Trigonal Ag3NiAl4 from first principles

This crystal was derived from Pt3NiAl4 (R3; itself made from PtAl by substitution) by replacing Pt by Ag.

Method
Structure relaxed by PBEsol in the program GPAW. Relaxed separately: the machine-learned potential PET-OMat-S and PBE (VASP).

Computing times, on virtual CPUs of a shared server
Method | k-points | One run
PBEsol (GPAW) | 8×8×8 | 99 s on 6 CPUs
PBE (VASP) | 8×8×8 | not given
r2SCAN+rVV10 (VASP) | 8×8×8 | not given
PET-OMat-S | n/a | under 1 s on 1 CPU
One run is the wall time to compute the 8-atom cell from scratch, at fixed geometry with those k-points, plus any analysis of its bands, orbitals and charges, which differs between methods.

The density of states is a broadened average over interpolated bands, and can be 20% or more from the value at the Fermi level itself. The properties listed below are for a state with no moment on Ni.

Structure
The crystal is trigonal (R3). Its primitive cell in extended XYZ format, in Å:
8
Lattice="2.0431 3.5387 2.791 -4.0862 0 2.791 2.0431 -3.5387 2.791" pbc="T T T"
Al -2.43 0.64 3.854
Al 0 0 5.307
Al 0.661 -2.425 3.854
Al 1.769 1.785 3.854
Ni 0 0 2.89
Ag 2.48 -0.683 4.578
Ag -0.648 2.489 4.578
Ag -1.831 -1.806 4.578

Properties
Property | Method and value
Formation energy (eV/atom) | PBEsol gives −0.173, PET-OMat-S gives −0.147, PBE gives −0.142
Volume per atom (Å³) | PBEsol gives 15.13, PET-OMat-S gives 15.69, PBE gives 15.72
Bulk modulus (GPa) | PET-OMat-S gives 102
Density of states at E_F (states/eV per atom) | PBEsol gives 0.27, PBE gives 0.31

It has no band gap in PBEsol.

Stability
At 0 K, PET-OMat-S finds no imaginary vibration in a supercell of 64 atoms.